Relaxed structures: AgGaO2

A uniaxial stress strained AgGaO2 along [11-20]. Positive strain is tensile. The atoms and the rest of the lattice relaxed, so that the only stress is the imposed one.

AgGaO2 (R-3m), -1% uniaxial strain along [11-20], relaxed in HSE06 (our DFT code):
{"group": "C2/m", "cell": {"a": 5.209, "b": 2.967, "c": 6.429, "beta": 105.53}, "sites": [["Ag", "2a", 0, 0, 0], ["Ga", "2d", 0, 0.5, 0.5], ["O", "4i", 0.113, 0, 0.3384]]}

AgGaO2 (R-3m), -1% uniaxial strain along [11-20], relaxed in PBEsol (our DFT code):
{"group": "C2/m", "cell": {"a": 5.187, "b": 2.955, "c": 6.416, "beta": 105.51}, "sites": [["Ag", "2a", 0, 0, 0], ["Ga", "2d", 0, 0.5, 0.5], ["O", "4i", 0.1127, 0, 0.3366]]}

AgGaO2 (R-3m), -1% uniaxial strain along [11-20], relaxed in r2SCAN (our DFT code):
{"group": "C2/m", "cell": {"a": 5.185, "b": 2.954, "c": 6.448, "beta": 105.41}, "sites": [["Ag", "2a", 0, 0, 0], ["Ga", "2d", 0, 0.5, 0.5], ["O", "4i", 0.1131, 0, 0.3381]]}

AgGaO2 (R-3m), +1% uniaxial strain along [11-20], relaxed in HSE06 (our DFT code):
{"group": "C2/m", "cell": {"a": 5.174, "b": 3.027, "c": 6.42, "beta": 105.72}, "sites": [["Ag", "2a", 0, 0, 0], ["Ga", "2d", 0, 0.5, 0.5], ["O", "4i", 0.1129, 0, 0.3391]]}

AgGaO2 (R-3m), +1% uniaxial strain along [11-20], relaxed in PBEsol (our DFT code):
{"group": "C2/m", "cell": {"a": 5.153, "b": 3.015, "c": 6.405, "beta": 105.69}, "sites": [["Ag", "2a", 0, 0, 0], ["Ga", "2d", 0, 0.5, 0.5], ["O", "4i", 0.112, 0, 0.3374]]}

AgGaO2 (R-3m), +1% uniaxial strain along [11-20], relaxed in r2SCAN (our DFT code):
{"group": "C2/m", "cell": {"a": 5.151, "b": 3.014, "c": 6.439, "beta": 105.61}, "sites": [["Ag", "2a", 0, 0, 0], ["Ga", "2d", 0, 0.5, 0.5], ["O", "4i", 0.1126, 0, 0.3388]]}

AgGaO2 (R-3m), +2% uniaxial strain along [11-20], relaxed in HSE06 (our DFT code):
{"group": "C2/m", "cell": {"a": 5.157, "b": 3.057, "c": 6.416, "beta": 105.82}, "sites": [["Ag", "2a", 0, 0, 0], ["Ga", "2d", 0, 0.5, 0.5], ["O", "4i", 0.1128, 0, 0.3394]]}

AgGaO2 (R-3m), +2% uniaxial strain along [11-20], relaxed in PBEsol (our DFT code):
{"group": "C2/m", "cell": {"a": 5.136, "b": 3.045, "c": 6.399, "beta": 105.77}, "sites": [["Ag", "2a", 0, 0, 0], ["Ga", "2d", 0, 0.5, 0.5], ["O", "4i", 0.1117, 0, 0.3377]]}

AgGaO2 (R-3m), +2% uniaxial strain along [11-20], relaxed in r2SCAN (our DFT code):
{"group": "C2/m", "cell": {"a": 5.134, "b": 3.043, "c": 6.435, "beta": 105.72}, "sites": [["Ag", "2a", 0, 0, 0], ["Ga", "2d", 0, 0.5, 0.5], ["O", "4i", 0.1123, 0, 0.3392]]}

AgGaO2 (R-3m), +2% uniaxial strain along [11-20], relaxed in LDA (VASP):
{"group": "C2/m", "cell": {"a": 5.085, "b": 3.014, "c": 6.333, "beta": 105.76}, "sites": [["Ag", "2a", 0, 0, 0], ["Ga", "2d", 0, 0.5, 0.5], ["O", "4i", 0.1112, 0, 0.3369]]}

AgGaO2 (R-3m), +2% uniaxial strain along [11-20], other dimensions held, relaxed in HSE06 (our DFT code):
{"group": "C2/m", "cell": {"a": 5.192, "b": 3.057, "c": 6.424, "beta": 105.63}, "sites": [["Ag", "2a", 0, 0, 0], ["Ga", "2d", 0, 0.5, 0.5], ["O", "4i", 0.1138, 0, 0.3397]]}

AgGaO2 (R-3m), +2% uniaxial strain along [11-20], other dimensions held, relaxed in PBEsol (our DFT code):
{"group": "C2/m", "cell": {"a": 5.17, "b": 3.045, "c": 6.41, "beta": 105.6}, "sites": [["Ag", "2a", 0, 0, 0], ["Ga", "2d", 0, 0.5, 0.5], ["O", "4i", 0.1128, 0, 0.338]]}

AgGaO2 (R-3m), +2% uniaxial strain along [11-20], other dimensions held, relaxed in r2SCAN (our DFT code):
{"group": "C2/m", "cell": {"a": 5.168, "b": 3.043, "c": 6.443, "beta": 105.51}, "sites": [["Ag", "2a", 0, 0, 0], ["Ga", "2d", 0, 0.5, 0.5], ["O", "4i", 0.1135, 0, 0.3395]]}
